Relaxed structures: Mo2SeTe3

The amount of Bi in Mo2SeTe3 was varied, by putting it in place of one Te atom (site 2 of 3) in cells of 24 and 12 atoms. In each cell the atoms and the lattice relaxed.

Bi substituting for Te (site 2 of 3) in Mo2SeTe3 (P3m1), 8.33% Bi, relaxed in rev-vdW-DF2 (VASP):
{"group": "P3m1", "cell": {"a": 6.954, "c": 13.717}, "sites": [["Bi", "1c", "2/3", "1/3", 0.6126], ["Mo", "1a", 0, 0, 0.764], ["Mo", "1c", "2/3", "1/3", 0.2437], ["Mo", "3d", 0.1661, 0.3321, 0.2432], ["Mo", "3d", 0.5013, 0.0026, 0.765], ["Se", "1c", "2/3", "1/3", 0.8801], ["Se", "3d", 0.1669, 0.3338, 0.88], ["Te", "1a", 0, 0, 0.1087], ["Te", "1a", 0, 0, 0.3781], ["Te", "3d", 0.0008, 0.5004, 0.3772], ["Te", "3d", 0.1667, 0.3333, 0.6293], ["Te", "3d", 0.5001, 0.0001, 0.1095]]}

Bi substituting for Te (site 2 of 3) in Mo2SeTe3 (P3m1), 16.7% Bi, spin-polarized, relaxed in rev-vdW-DF2 (VASP):
12
Lattice="1.7315 -2.9991 0 -3.4631 0 0 0 0 -27.8241" pbc="T T T"
Se 0 0 -26.066
Mo 0 -1.999 -24.457
Te 0 0 -22.601
Te 0 -1.999 -19.182
Mo 0 0 -17.34
Te 0 -1.999 -15.498
Se 0 0 -12.346
Mo 0 -1.999 -10.815
Bi 0 0 -8.633
Te 0 -1.999 -5.179
Mo 0 0 -3.336
Te 0 -1.999 -1.491
